Relaxed structures from a DFT study of interstitial H in As2Te3 (C2/m)

They can include metastable forms and reference structures, such as a clean host or a free molecule. Learned potentials proposed many of the starting structures, and made any amorphous part.

A periodic cell (40 As, 1 H and 60 Te atoms, charge -1), relaxed in r2SCAN+rVV10:
101
Lattice="-14.6132 0 -0.0479 -6.4507 10.0542 -9.9761 -6.4507 -10.0542 -9.9761" pbc="T T T"
Te -14.789 0.009 -19.613
As -17.331 0.022 -18.533
Te -12.615 -1.998 -17.057
Te -19.938 -0.068 -17.077
Te -12.64 2.014 -17.055
Te -16.4 -2.02 -16.592
Te -23.718 0.013 -16.614
Te -16.491 2.057 -16.603
As -11.561 -4.024 -15.556
As -18.848 -2.043 -15.571
As -18.975 2.026 -15.643
As -11.582 4.047 -15.564
As -11.538 0.012 -15.533
As -15.142 -4.048 -14.383
As -22.415 -2.051 -14.376
As -15.157 0.006 -14.398
As -22.385 1.991 -14.399
As -15.124 4.052 -14.359
Te -17.575 -4.06 -13.368
Te -17.576 0.025 -13.359
Te -10.235 -6.055 -13.305
Te -10.248 -2.014 -13.335
Te -10.206 2.018 -13.324
Te -17.551 4.127 -13.333
Te -10.209 6.033 -13.319
Te -14.043 -6.058 -12.864
Te -21.331 -4.045 -12.853
Te -14.059 -2.009 -12.887
Te -21.322 -0.029 -12.889
Te -14.063 2.041 -12.893
Te -21.304 4.015 -12.906
Te -13.981 6.012 -12.815
As -16.684 2.075 -11.478
As -16.679 -6.108 -11.42
As -16.658 -2.007 -11.426
As -9.332 -0.026 -11.426
As -9.273 4.019 -11.397
As -9.296 8.047 -11.395
As -9.325 -8.028 -11.327
As -9.356 -4.108 -11.322
As -16.565 6.061 -11.342
Te -11.869 0.044 -10.403
Te -11.864 -8.092 -10.33
Te -19.195 -6.054 -10.324
Te -11.924 -4.052 -10.348
Te -19.198 -2.005 -10.328
Te -19.191 2.047 -10.336
Te -11.822 4.049 -10.321
Te -19.123 6.05 -10.296
Te -11.821 8.03 -10.286
Te -15.712 0.035 -9.75
Te -15.702 -4.025 -9.71
Te -8.353 1.987 -9.667
Te -15.639 3.968 -9.656
Te -8.319 6.031 -9.652
Te -15.641 -7.969 -9.632
Te -8.404 -6.026 -9.605
Te -8.406 -2.026 -9.632
Te -15.6 8.047 -9.566
As -18.182 -8.03 -8.588
As -18.222 -4.002 -8.605
As -10.938 -1.986 -8.634
As -18.22 0.032 -8.618
As -10.887 2.017 -8.627
As -18.167 4.033 -8.593
As -10.847 6.032 -8.578
As -18.169 8.055 -8.551
As -11.117 -6.004 -8.497
Te -13.709 -1.862 -7.498
Te -13.625 -6.275 -7.293
Te -13.553 2.131 -7.237
Te -6.234 -4.007 -7.066
Te -6.228 0.004 -7.079
Te -6.191 4.026 -7.095
Te -13.471 6.011 -7.104
Te -17.31 -2.006 -6.662
Te -10.13 -0.041 -6.659
Te -17.298 -6.008 -6.645
Te -10.261 -3.956 -6.62
Te -17.299 1.989 -6.646
Te -9.957 3.972 -6.625
Te -17.281 6.013 -6.631
As -12.654 0.037 -5.87
As -12.723 -3.56 -5.72
As -5.121 -1.988 -5.575
As -5.124 2.011 -5.592
As -12.394 4.022 -5.605
H -12.212 -2.241 -5.086
As -15.947 -4.042 -4.446
As -15.939 -0.004 -4.413
As -8.64 1.979 -4.355
As -15.945 3.992 -4.375
As -8.618 -2.002 -4.265
Te -11.085 1.922 -3.356
Te -3.761 -0.006 -3.341
Te -10.963 -1.952 -3.098
Te -14.854 -2.022 -2.931
Te -14.85 1.99 -2.896
Te -7.499 0.028 -2.81
As -10.092 -0.007 -1.325
Te -12.673 -0.019 -0.324

A periodic cell (20 As, 1 H and 30 Te atoms, atomic moments summing to 0.6 μB), relaxed in r2SCAN+rVV10:
51
Lattice="-0.8559 0 9.9521 7.3066 -10.0542 0.0239 7.3066 10.0542 0.0239" pbc="T T T"
Te 5.435 -6.115 0.272
Te 5.436 -2.019 0.388
Te 12.675 0.011 0.366
Te 5.423 2.021 0.413
Te 5.327 6.051 0.427
As 2.9 -2.004 1.391
As 10.245 4.05 1.4
As 10.059 -4.044 1.475
As 10.174 0.038 1.454
As 2.903 2.007 1.45
H 6.559 -5.106 1.705
Te 7.501 4.075 2.697
Te 7.49 8.07 2.716
Te 7.484 -8.085 2.762
Te 7.401 -4.036 2.914
Te 7.526 0.075 2.875
Te 3.658 -4.011 3.389
Te 10.99 -1.993 3.423
Te 3.682 -0.002 3.417
Te 11.001 2.042 3.39
Te 3.625 4.02 3.415
As 1.196 -0.015 4.225
As 8.525 2.137 4.244
As 8.476 6.062 4.207
As 8.448 -6.096 4.283
As 8.663 -1.682 4.495
As 5.259 -6.044 5.77
As 5.348 -1.992 5.774
As 12.49 -0.052 5.751
As 5.314 2.038 5.787
As 5.262 6.041 5.774
Te 10.091 -4.044 6.63
Te 2.87 -1.998 6.607
Te 9.989 0.006 6.617
Te 2.839 2.009 6.625
Te 10.09 4.046 6.612
Te 6.211 -8.093 7.216
Te 6.312 -4.023 7.249
Te 6.247 8.054 7.246
Te 6.339 0.031 7.268
Te 6.292 4.053 7.278
As 10.803 1.944 8.514
As 3.635 -3.984 8.551
As 3.623 0.027 8.589
As 3.592 4.035 8.599
As 10.848 -2.056 8.664
Te 8.374 -6.072 9.646
Te 1.095 0.002 9.603
Te 8.34 2.009 9.643
Te 8.418 6.063 9.623
Te 8.324 -2.018 9.68

A periodic cell (20 As, 1 H and 30 Te atoms, atomic moments summing to 0.6 μB), relaxed in r2SCAN+rVV10:
51
Lattice="-0.8559 0 9.9521 7.3066 -10.0542 0.0239 7.3066 10.0542 0.0239" pbc="T T T"
Te 5.407 -6.05 0.353
Te 5.323 -1.961 0.388
Te 12.646 -0.012 0.391
Te 5.342 2.031 0.376
Te 5.27 6.012 0.368
As 10.044 -4.071 1.41
As 2.808 -2.033 1.379
As 2.838 1.961 1.438
As 10.195 4.074 1.395
As 10.149 0.064 1.48
Te 7.399 -8.109 2.706
Te 7.364 -4.045 2.738
Te 7.459 4.031 2.749
Te 7.404 8.014 2.737
Te 7.448 0.031 2.752
Te 10.938 1.974 3.333
Te 3.625 -4.001 3.385
Te 10.888 -2.027 3.388
Te 3.594 -0.021 3.366
Te 3.534 4.021 3.366
As 8.355 -6.067 4.207
As 8.408 -2.013 4.202
As 1.103 -0.035 4.19
As 8.447 6.029 4.231
As 8.489 2.05 4.253
As 5.211 -6.421 5.546
As 5.257 2.071 5.746
As 12.56 -0.116 5.811
As 5.258 6.033 5.774
As 5.532 -1.936 5.923
H 5.823 -5.236 6.417
Te 2.975 -2.018 6.532
Te 2.761 2.011 6.549
Te 10.132 3.987 6.529
Te 10.072 -4.024 6.578
Te 10.059 -0.026 6.6
Te 6.261 -8.169 7.235
Te 6.326 0.187 7.308
Te 6.251 4.039 7.265
Te 6.261 7.986 7.313
Te 6.611 -3.655 7.623
As 3.525 0.021 8.518
As 3.739 -3.977 8.578
As 10.784 -2.041 8.597
As 10.831 1.964 8.557
As 3.501 4.028 8.565
Te 8.454 6.03 9.535
Te 8.284 -6.076 9.607
Te 8.251 -1.944 9.649
Te 1.023 -0.014 9.561
Te 8.336 2.04 9.632

A periodic cell (40 As, 1 H and 60 Te atoms, atomic moments summing to 0.6 μB), relaxed in r2SCAN+rVV10:
101
Lattice="-14.6132 0 -0.0479 -6.4507 10.0542 -9.9761 -6.4507 -10.0542 -9.9761" pbc="T T T"
Te -14.798 -0.024 -19.639
As -17.332 0.002 -18.558
Te -12.61 -2.026 -17.06
Te -19.935 0.003 -17.109
Te -12.638 1.977 -17.089
Te -23.706 -0.001 -16.654
Te -16.407 -2.012 -16.628
Te -16.411 2.013 -16.626
As -11.511 -4.029 -15.551
As -18.842 -1.998 -15.578
As -11.526 -0.005 -15.561
As -18.859 2.027 -15.613
As -11.585 4.017 -15.601
As -15.073 -4.032 -14.393
As -15.1 -0.004 -14.4
As -22.41 2.06 -14.402
As -15.121 4.013 -14.401
As -22.268 -1.919 -14.29
H -21.729 -5.139 -13.75
Te -10.167 -6.065 -13.379
Te -17.525 -4.025 -13.393
Te -17.543 0.005 -13.379
Te -17.561 4.026 -13.37
Te -10.158 -1.999 -13.334
Te -10.252 2.024 -13.342
Te -10.272 6.025 -13.336
Te -14.003 -6.052 -12.885
Te -14.008 -2.013 -12.88
Te -14.026 2.012 -12.887
Te -21.337 4.049 -12.894
Te -14.036 6.03 -12.89
Te -21.296 0.136 -12.849
Te -21.091 -3.619 -12.586
As -9.314 -8.086 -11.414
As -16.624 -6.057 -11.435
As -9.21 -3.989 -11.385
As -16.631 -2.009 -11.433
As -9.346 0.037 -11.386
As -16.637 2.022 -11.425
As -9.346 4.037 -11.386
As -16.625 6.032 -11.431
As -9.341 8.017 -11.38
Te -19.164 -6.064 -10.374
Te -11.8 -4.032 -10.374
Te -19.171 -1.998 -10.356
Te -11.843 -8.051 -10.34
Te -11.87 0.013 -10.334
Te -19.171 2.025 -10.348
Te -11.876 4.03 -10.315
Te -19.159 6.026 -10.324
Te -11.869 8.038 -10.306
Te -15.656 -8.053 -9.701
Te -8.319 -6.051 -9.669
Te -15.668 -4.029 -9.704
Te -15.671 0.012 -9.689
Te -15.65 4.028 -9.699
Te -15.648 8.039 -9.699
Te -8.371 -1.974 -9.618
Te -8.371 2.037 -9.643
Te -8.366 6.028 -9.648
As -18.19 -8.073 -8.613
As -10.866 -6.026 -8.626
As -18.209 -4.044 -8.64
As -10.914 -2.009 -8.596
As -18.223 0.017 -8.63
As -10.907 2.028 -8.576
As -18.179 4.055 -8.6
As -10.908 6.038 -8.568
As -18.177 8.031 -8.592
Te -13.499 -6.033 -7.17
Te -6.221 -4.03 -7.147
Te -13.538 -2.007 -7.145
Te -6.217 -0.004 -7.132
Te -13.516 2.023 -7.129
Te -6.163 4.033 -7.084
Te -13.494 6.037 -7.103
Te -17.304 -6.029 -6.692
Te -9.994 -4.015 -6.656
Te -17.309 -2.033 -6.681
Te -10.004 -0.008 -6.651
Te -17.29 1.912 -6.746
Te -17.241 6.018 -6.667
Te -9.972 4.016 -6.645
As -12.445 -4.024 -5.649
As -5.149 -2.022 -5.638
As -12.45 -0.001 -5.628
As -5.086 2.007 -5.599
As -12.405 4.024 -5.598
As -16.001 3.657 -4.61
As -15.996 -4.038 -4.446
As -8.676 -2.02 -4.428
As -15.976 -0.122 -4.445
As -8.653 1.999 -4.422
Te -11.114 -2.018 -3.388
Te -3.802 -0.031 -3.36
Te -11.096 1.997 -3.398
Te -14.87 1.886 -2.958
Te -14.889 -2.07 -2.916
Te -7.578 -0.014 -2.914
As -10.181 -0.024 -1.454
Te -12.712 -0.027 -0.36

A periodic cell (20 As, 1 H and 30 Te atoms, charge -1), relaxed in r2SCAN+rVV10:
51
Lattice="-0.8559 0 9.9521 7.3066 -10.0542 0.0239 7.3066 10.0542 0.0239" pbc="T T T"
Te 5.418 -6.047 0.244
Te 5.44 -2.008 0.305
Te 12.742 -0.037 0.329
Te 5.423 2.047 0.275
Te 5.42 5.969 0.278
As 2.903 -2.014 1.315
As 10.208 -0.029 1.338
As 10.208 -4.057 1.393
As 2.905 2.019 1.369
As 10.256 4.006 1.39
Te 7.608 -8.096 2.767
Te 7.607 -3.998 2.774
Te 7.607 0.069 2.905
Te 7.611 7.943 2.914
Te 7.66 4.005 2.977
Te 3.812 4.007 3.302
Te 3.955 -4.043 3.377
Te 11.105 -2.045 3.404
Te 3.8 0.007 3.377
Te 11.268 2.001 3.395
As 8.645 -6.049 4.239
As 8.63 -2.002 4.276
As 1.328 -0.034 4.252
As 8.817 2.028 4.399
As 8.813 5.982 4.404
H 6.342 -6.043 4.52
As 4.976 -6.044 5.312
As 5.058 -2.024 5.614
As 12.369 -0.014 5.642
As 4.907 1.966 5.6
As 4.905 6.047 5.597
Te 2.622 -2.021 6.611
Te 9.932 -0.018 6.636
Te 9.803 -4.025 6.68
Te 2.499 1.987 6.653
Te 9.488 4.007 6.906
Te 6.082 -8.003 6.989
Te 6.079 -4.085 6.99
Te 6.13 0.035 7.076
Te 5.938 4.01 7.088
Te 6.132 7.977 7.073
As 3.529 -4.139 8.382
As 10.839 2.098 8.41
As 3.469 4.009 8.419
As 10.987 -2.023 8.642
As 3.682 -0.018 8.621
Te 1.081 -0.049 9.647
Te 8.256 -6.05 9.709
Te 8.386 -2 9.668
Te 8.373 1.986 9.71
Te 8.37 6.023 9.711

A periodic cell (As2Te3), relaxed in HSE06:
{"group": "P-1", "cell": {"a": 9.989, "b": 12.429, "c": 12.429, "alpha": 107.99, "beta": 92.78, "gamma": 92.78}, "sites": [["As", "2i", 0.1397, 0.3056, 0.1057], ["As", "2i", 0.1397, 0.1057, 0.3056], ["As", "2i", 0.1403, 0.9056, 0.5055], ["As", "2i", 0.1403, 0.5055, 0.9056], ["As", "2i", 0.1404, 0.7052, 0.7052], ["As", "2i", 0.4199, 0.1055, 0.1054], ["As", "2i", 0.4201, 0.9058, 0.3054], ["As", "2i", 0.4202, 0.3056, 0.9057], ["As", "2i", 0.4204, 0.7056, 0.5054], ["As", "2i", 0.4204, 0.5055, 0.7055], ["Te", "2i", 0.0334, 0.4694, 0.2695], ["Te", "2i", 0.0334, 0.2694, 0.4695], ["Te", "2i", 0.0337, 0.0693, 0.6693], ["Te", "2i", 0.0337, 0.6692, 0.0693], ["Te", "2i", 0.0339, 0.869, 0.8691], ["Te", "2i", 0.2718, 0.9289, 0.1288], ["Te", "2i", 0.2719, 0.1288, 0.9288], ["Te", "2i", 0.2724, 0.7289, 0.3287], ["Te", "2i", 0.2724, 0.3288, 0.7289], ["Te", "2i", 0.2726, 0.5287, 0.5287], ["Te", "2i", 0.3375, 0.2691, 0.2691], ["Te", "2i", 0.3376, 0.4692, 0.0692], ["Te", "2i", 0.3376, 0.0692, 0.4691], ["Te", "2i", 0.3377, 0.869, 0.6689], ["Te", "2i", 0.3377, 0.669, 0.869]]}

A periodic cell (20 As, 1 H and 30 Te atoms, charge +1), relaxed in HSE06:
51
Lattice="-0.8559 0 9.9521 7.3066 -10.0542 0.0239 7.3066 10.0542 0.0239" pbc="T T T"
Te 5.328 -1.984 0.302
Te 5.356 2.075 0.303
Te 5.412 6.058 0.32
Te 5.298 -5.999 0.353
Te 12.717 0.005 0.368
As 10.223 -3.96 1.368
As 2.881 -1.918 1.425
As 10.217 -0.021 1.386
As 2.848 2.157 1.371
As 10.089 3.973 1.434
Te 7.487 -0.109 2.617
Te 7.522 -7.932 2.704
Te 7.508 -4 2.655
Te 7.35 3.711 2.663
Te 7.596 8.199 2.998
Te 3.738 0.091 3.301
Te 3.649 4.055 3.328
Te 3.775 -3.976 3.354
Te 10.964 -2.014 3.385
Te 10.908 1.972 3.381
H 7.795 4.814 3.871
As 8.489 -5.949 4.191
As 8.48 -2.04 4.156
As 1.309 0.228 4.234
As 8.432 1.821 4.159
As 8.905 6.578 4.661
As 5.112 -2.001 5.626
As 5.181 -6.01 5.709
As 5.166 2.03 5.713
As 5.321 6.066 5.746
As 12.647 0.042 5.788
Te 2.606 -1.898 6.515
Te 10.16 -3.97 6.578
Te 10.184 0.017 6.608
Te 2.729 2.078 6.599
Te 10.044 3.998 6.627
Te 6.141 -3.96 7.123
Te 6.136 -0.04 7.117
Te 6.258 -7.977 7.222
Te 6.246 4.014 7.197
Te 6.32 8.068 7.24
As 3.556 4.143 8.477
As 3.466 -4.109 8.6
As 10.934 -1.961 8.569
As 10.892 1.998 8.574
As 3.566 0.156 8.691
Te 8.391 -5.945 9.592
Te 8.432 -1.997 9.58
Te 8.397 1.969 9.614
Te 1.057 0.043 9.652
Te 8.316 6.023 9.707

A periodic cell (20 As, 1 H and 30 Te atoms, net moment 1 μB), relaxed in HSE06:
51
Lattice="-0.8559 0 9.9521 7.3066 -10.0542 0.0239 7.3066 10.0542 0.0239" pbc="T T T"
Te 5.429 2.033 0.34
Te 5.422 -6.048 0.37
Te 5.513 -1.975 0.356
Te 12.7 -0.001 0.411
Te 5.306 6.059 0.447
As 10.087 -3.961 1.422
As 3.013 -2.036 1.404
As 2.961 1.968 1.398
As 10.244 4.025 1.418
As 10.227 0.028 1.459
Te 7.151 -3.604 2.406
Te 7.422 0.194 2.648
Te 7.489 -8.238 2.669
Te 7.481 4.076 2.698
Te 7.534 8.015 2.691
Te 3.657 -4.014 3.403
Te 3.701 -0.01 3.385
Te 10.942 2.025 3.439
Te 10.764 -1.991 3.454
Te 3.619 3.96 3.518
As 8.38 -6.105 3.906
As 8.226 -1.888 4.065
As 1.224 -0.086 4.168
As 8.447 2.096 4.188
As 8.483 6.039 4.199
H 8.387 -6.75 5.292
As 5.336 -6.057 5.804
As 5.322 -2.007 5.795
As 12.638 -0.009 5.826
As 5.33 2.061 5.767
As 5.296 6.043 5.782
Te 10.146 -4.003 6.647
Te 2.864 -2.005 6.615
Te 10.164 -0.005 6.642
Te 2.889 1.986 6.66
Te 10.189 4.037 6.655
Te 6.316 0.02 7.238
Te 6.321 -8.08 7.291
Te 6.335 -4.041 7.251
Te 6.315 4.063 7.253
Te 6.325 8.034 7.254
As 3.613 0.069 8.503
As 3.663 -4.072 8.576
As 10.919 -2.027 8.589
As 10.902 1.965 8.583
As 3.593 4.076 8.612
Te 8.409 -6.05 9.648
Te 8.447 -1.993 9.638
Te 1.157 0.011 9.611
Te 8.423 2.029 9.632
Te 8.486 6.037 9.651

A periodic cell (20 As, 1 H and 30 Te atoms, charge -1), relaxed in HSE06:
51
Lattice="-0.8559 0 9.9521 7.3066 -10.0542 0.0239 7.3066 10.0542 0.0239" pbc="T T T"
Te 5.4 -1.976 0.246
Te 12.712 -0.013 0.236
Te 5.398 1.952 0.247
Te 5.437 -6.013 0.289
Te 5.436 5.98 0.291
As 10.25 -4.051 1.342
As 10.251 4.024 1.342
As 2.923 -2.001 1.371
As 10.281 -0.015 1.375
As 2.92 1.974 1.368
Te 7.63 -8.026 2.774
Te 7.635 7.994 2.774
Te 7.643 -3.958 2.896
Te 7.645 3.927 2.902
Te 7.691 -0.015 2.965
Te 3.8 -0.014 3.296
Te 3.789 -4.003 3.389
Te 11.257 -2.019 3.384
Te 11.256 1.988 3.389
Te 3.784 3.973 3.39
As 1.348 -0.016 4.2
As 8.644 -6.03 4.267
As 8.651 6 4.269
As 8.823 -2.006 4.361
As 8.822 1.974 4.365
H 13.624 -0.011 4.532
As 12.307 -0.014 5.324
As 5.038 -6.043 5.633
As 4.898 -2.052 5.632
As 4.895 2.02 5.634
As 5.042 6.014 5.632
Te 9.936 -4.035 6.637
Te 9.932 4.006 6.64
Te 2.504 -2.031 6.657
Te 2.499 2.003 6.66
Te 9.513 -0.018 6.912
Te 6.045 -8.117 6.973
Te 6.049 8.088 6.974
Te 6.09 -3.992 7.087
Te 5.904 -0.015 7.109
Te 6.093 3.963 7.085
As 10.809 -1.908 8.392
As 3.433 -0.013 8.417
As 10.806 1.875 8.387
As 3.662 -4.045 8.637
As 3.66 4.017 8.631
Te 8.408 -6.01 9.705
Te 8.398 -2.046 9.741
Te 0.961 -0.017 9.718
Te 8.398 2.015 9.744
Te 8.407 5.978 9.707

A periodic cell (20 As and 30 Te atoms), relaxed in DD-RSH-CAM:
50
Lattice="-0.8559 0 9.9521 7.3066 -10.0542 0.0239 7.3066 10.0542 0.0239" pbc="T T T"
Te 5.383 -6.032 0.36
Te 5.386 -2.01 0.357
Te 12.686 0.001 0.387
Te 5.386 2.012 0.357
Te 5.382 6.033 0.36
As 10.178 -4.023 1.433
As 2.875 -2.01 1.402
As 10.173 -0.001 1.434
As 2.874 2.009 1.402
As 10.178 4.022 1.433
Te 7.485 -8.044 2.73
Te 7.485 -4.024 2.738
Te 7.483 0 2.74
Te 7.485 4.024 2.738
Te 7.486 8.043 2.731
Te 3.651 -4.022 3.383
Te 10.954 -2.011 3.41
Te 3.65 0 3.383
Te 10.955 2.01 3.41
Te 3.65 4.021 3.384
As 8.483 -6.038 4.221
As 8.481 -2.014 4.225
As 1.175 -0.001 4.193
As 8.482 2.012 4.225
As 8.485 6.035 4.221
As 5.273 -6.035 5.779
As 5.275 -2.012 5.775
As 12.582 0.001 5.807
As 5.276 2.014 5.775
As 5.273 6.037 5.779
Te 10.106 -4.021 6.617
Te 2.802 -2.01 6.591
Te 10.108 0 6.617
Te 2.803 2.012 6.591
Te 10.106 4.022 6.617
Te 6.272 -8.043 7.269
Te 6.272 -4.024 7.262
Te 6.274 0 7.26
Te 6.272 4.024 7.262
Te 6.272 8.044 7.27
As 3.58 -4.023 8.567
As 10.883 -2.009 8.598
As 3.585 0 8.566
As 10.883 2.01 8.598
As 3.58 4.023 8.567
Te 8.375 -6.034 9.64
Te 8.371 -2.011 9.643
Te 1.072 -0.001 9.613
Te 8.371 2.01 9.643
Te 8.375 6.032 9.64

A periodic cell (20 As, 1 H and 30 Te atoms, charge +1), relaxed in DD-RSH-CAM:
51
Lattice="-0.8559 0 9.9521 7.3066 -10.0542 0.0239 7.3066 10.0542 0.0239" pbc="T T T"
Te 5.346 -1.992 0.308
Te 5.367 2.083 0.315
Te 5.426 6.06 0.33
Te 5.313 -5.998 0.357
Te 12.722 0.009 0.375
As 10.212 -3.969 1.379
As 2.864 -1.928 1.418
As 10.199 -0.017 1.391
As 2.833 2.14 1.376
As 10.079 3.983 1.439
Te 7.482 -0.104 2.624
Te 7.342 3.724 2.638
Te 7.514 -7.941 2.699
Te 7.511 -3.998 2.66
Te 7.596 8.176 2.985
Te 3.747 0.081 3.308
Te 3.661 4.049 3.341
Te 3.793 -3.973 3.35
Te 10.977 -2.012 3.389
Te 10.913 1.981 3.387
H 7.828 4.868 3.844
As 8.49 -5.959 4.208
As 8.488 -2.034 4.179
As 1.304 0.21 4.243
As 8.426 1.841 4.168
As 8.904 6.542 4.662
As 5.106 -1.994 5.628
As 5.186 -6.008 5.701
As 5.169 2.028 5.698
As 5.31 6.064 5.732
As 12.646 0.044 5.781
Te 2.59 -1.892 6.527
Te 10.142 -3.97 6.573
Te 10.171 0.016 6.595
Te 2.719 2.075 6.597
Te 10.034 3.999 6.615
Te 6.14 -3.955 7.138
Te 6.147 -0.036 7.126
Te 6.262 -7.974 7.232
Te 6.25 4.011 7.196
Te 6.317 8.064 7.243
As 3.571 4.133 8.486
As 3.48 -4.097 8.584
As 10.936 -1.965 8.564
As 10.903 2.005 8.58
As 3.592 0.15 8.678
Te 8.378 -5.95 9.588
Te 8.412 -2.002 9.581
Te 1.054 0.046 9.638
Te 8.38 1.972 9.607
Te 8.301 6.024 9.694

A periodic cell (20 As, 1 H and 30 Te atoms, net moment 1 μB), relaxed in DD-RSH-CAM:
51
Lattice="-0.8559 0 9.9521 7.3066 -10.0542 0.0239 7.3066 10.0542 0.0239" pbc="T T T"
Te 5.447 2.035 0.342
Te 5.437 -6.06 0.375
Te 5.525 -1.986 0.362
Te 12.71 0.007 0.416
Te 5.329 6.064 0.437
As 10.086 -3.962 1.411
As 2.987 -2.036 1.416
As 2.951 1.972 1.397
As 10.232 4.026 1.425
As 10.205 0.02 1.45
Te 7.166 -3.664 2.394
Te 7.417 0.174 2.632
Te 7.506 -8.175 2.68
Te 7.49 4.076 2.697
Te 7.552 8.035 2.703
Te 3.679 -4.026 3.417
Te 3.728 -0.008 3.404
Te 10.948 2.019 3.437
Te 10.769 -1.998 3.468
Te 3.694 3.985 3.478
As 8.452 -6.071 3.961
As 8.219 -1.918 4.066
As 1.242 -0.047 4.191
As 8.447 2.078 4.194
As 8.501 6.042 4.222
H 8.551 -6.788 5.319
As 5.252 2.056 5.743
As 5.319 -6.052 5.789
As 5.299 -2.01 5.773
As 12.629 -0.004 5.815
As 5.271 6.047 5.758
Te 10.115 -4.002 6.641
Te 2.832 -2.01 6.615
Te 10.144 -0.004 6.627
Te 10.16 4.034 6.648
Te 2.826 1.983 6.687
Te 6.325 -4.041 7.248
Te 6.296 0.014 7.223
Te 6.282 4.058 7.237
Te 6.31 -8.072 7.296
Te 6.308 8.033 7.26
As 3.641 0.059 8.52
As 3.67 -4.065 8.575
As 10.93 -2.014 8.596
As 10.909 1.976 8.571
As 3.599 4.076 8.588
Te 8.424 -1.982 9.621
Te 1.147 0.001 9.623
Te 8.402 2.031 9.625
Te 8.391 -6.051 9.652
Te 8.46 6.041 9.652

A periodic cell (20 As, 1 H and 30 Te atoms, charge -1), relaxed in DD-RSH-CAM:
51
Lattice="-0.8559 0 9.9521 7.3066 -10.0542 0.0239 7.3066 10.0542 0.0239" pbc="T T T"
Te 12.714 -0.014 0.24
Te 5.439 -6.023 0.289
Te 5.405 -1.973 0.255
Te 5.403 1.946 0.254
Te 5.438 5.993 0.29
As 10.226 -4.049 1.347
As 10.226 4.019 1.346
As 2.906 -2.008 1.377
As 10.258 -0.014 1.38
As 2.904 1.98 1.374
Te 7.631 -8.024 2.78
Te 7.635 7.992 2.782
Te 7.646 -3.956 2.906
Te 7.649 3.928 2.909
Te 7.693 -0.016 2.97
Te 3.818 -0.015 3.305
Te 3.82 -4.016 3.372
Te 11.283 -2.016 3.388
Te 11.283 1.986 3.392
Te 3.814 3.985 3.374
As 1.363 -0.015 4.219
As 8.66 -6.029 4.279
As 8.668 5.999 4.283
As 8.842 -1.995 4.392
As 8.841 1.964 4.394
H 13.625 -0.011 4.55
As 12.284 -0.015 5.344
As 5.03 -6.044 5.615
As 4.882 -2.052 5.608
As 4.879 2.021 5.607
As 5.034 6.014 5.615
Te 9.913 -4.043 6.636
Te 9.91 4.015 6.637
Te 2.477 -2.038 6.657
Te 2.475 2.01 6.658
Te 9.482 -0.018 6.908
Te 6.053 -8.108 6.979
Te 6.06 8.077 6.977
Te 6.098 -3.987 7.075
Te 5.903 -0.013 7.091
Te 6.098 3.957 7.075
As 10.836 -1.923 8.398
As 3.447 -0.014 8.425
As 10.829 1.891 8.396
As 3.669 -4.041 8.622
As 3.666 4.013 8.618
Te 8.398 -6.014 9.689
Te 8.391 -2.038 9.72
Te 0.948 -0.015 9.716
Te 8.386 2.006 9.722
Te 8.399 5.983 9.693

A periodic cell (20 As, 1 H and 30 Te atoms, net moment 1 μB), relaxed in HSE06:
51
Lattice="-0.8559 0 9.9521 7.3066 -10.0542 0.0239 7.3066 10.0542 0.0239" pbc="T T T"
Te 5.426 2.04 0.345
Te 5.421 -6.053 0.369
Te 5.507 -1.976 0.353
Te 12.7 0 0.414
Te 5.309 6.061 0.443
As 10.083 -3.957 1.416
As 3.009 -2.032 1.411
As 2.958 1.971 1.398
As 10.243 4.03 1.42
As 10.224 0.027 1.459
Te 7.166 -3.627 2.397
Te 7.421 0.189 2.642
Te 7.488 -8.224 2.678
Te 7.489 4.075 2.709
Te 7.543 8.015 2.698
Te 3.669 -4.018 3.407
Te 3.708 -0.011 3.387
Te 10.944 2.017 3.437
Te 10.763 -1.994 3.451
Te 3.633 3.967 3.505
As 8.397 -6.1 3.925
As 8.224 -1.897 4.059
As 1.232 -0.078 4.175
As 8.453 2.084 4.189
As 8.499 6.039 4.209
H 8.435 -6.759 5.308
As 5.327 -6.055 5.797
As 5.306 -2.008 5.787
As 12.635 -0.004 5.826
As 5.294 2.057 5.762
As 5.296 6.047 5.778
Te 10.145 -4.001 6.643
Te 2.851 -2.003 6.621
Te 10.16 -0.007 6.639
Te 2.868 1.989 6.673
Te 10.18 4.032 6.652
Te 6.329 -4.039 7.24
Te 6.31 0.015 7.226
Te 6.307 4.059 7.244
Te 6.32 -8.074 7.286
Te 6.322 8.038 7.258
As 3.623 0.069 8.511
As 3.66 -4.071 8.574
As 10.92 -2.025 8.588
As 10.9 1.964 8.581
As 3.593 4.084 8.609
Te 8.409 -6.047 9.646
Te 8.444 -1.988 9.63
Te 1.165 0.006 9.615
Te 8.421 2.032 9.629
Te 8.481 6.035 9.654

A periodic cell (20 As, 1 H and 30 Te atoms, atomic moments summing to 0.6 μB), relaxed in r2SCAN+rVV10:
51
Lattice="-0.8559 0 9.9521 7.3066 -10.0542 0.0239 7.3066 10.0542 0.0239" pbc="T T T"
Te 5.442 -6.056 0.388
Te 5.527 -1.968 0.368
Te 12.718 -0.005 0.427
Te 5.442 2.038 0.36
Te 5.328 6.059 0.461
As 10.073 -3.963 1.424
As 2.995 -2.034 1.409
As 2.94 1.967 1.396
As 10.23 4.029 1.421
As 10.213 0.024 1.464
Te 7.14 -3.64 2.428
Te 7.454 -8.219 2.67
Te 7.405 0.186 2.668
Te 7.459 4.073 2.706
Te 7.506 8.019 2.697
Te 3.661 -4.016 3.416
Te 3.697 -0.009 3.394
Te 10.952 2.025 3.449
Te 10.775 -1.999 3.466
Te 3.615 3.967 3.518
As 8.364 -6.095 3.943
As 8.22 -1.908 4.095
As 1.205 -0.073 4.188
As 8.443 2.094 4.213
As 8.471 6.04 4.218
H 8.377 -6.754 5.32
As 5.35 -6.058 5.778
As 5.336 -2.003 5.775
As 12.655 -0.009 5.807
As 5.34 2.065 5.757
As 5.315 6.047 5.762
Te 10.144 -4.005 6.621
Te 2.861 -2.003 6.603
Te 10.162 -0.01 6.623
Te 2.883 1.997 6.639
Te 10.187 4.035 6.636
Te 6.364 -4.041 7.234
Te 6.344 0.019 7.237
Te 6.347 -8.08 7.284
Te 6.343 4.067 7.255
Te 6.347 8.034 7.259
As 3.63 0.071 8.493
As 3.679 -4.071 8.569
As 10.93 -2.029 8.581
As 10.917 1.964 8.579
As 3.604 4.077 8.605
Te 8.387 -6.046 9.628
Te 8.426 -1.985 9.613
Te 1.138 0.006 9.584
Te 8.403 2.03 9.614
Te 8.465 6.035 9.63
